Relaxed structures: B6N5P

In B6N5P, every B atom was replaced by Al or Ga. Each began in the structure of B6N5P, and the atoms and the lattice relaxed within its symmetry.

Ga6N5P (P-6m2), unstable to distortion according to a learned potential, relaxed in PBE+D3(BJ) (VASP):
{"group": "P-6m2", "cell": {"a": 3.354, "c": 20.827}, "sites": [["Ga", "1a", 0, 0, 0], ["Ga", "1b", 0, 0, 0.5], ["Ga", "2g", 0, 0, 0.1678], ["Ga", "2g", 0, 0, 0.3339], ["N", "1d", "1/3", "2/3", 0.5], ["N", "2h", "1/3", "2/3", 0.1678], ["N", "2i", "2/3", "1/3", 0.3339], ["P", "1e", "2/3", "1/3", 0]]}
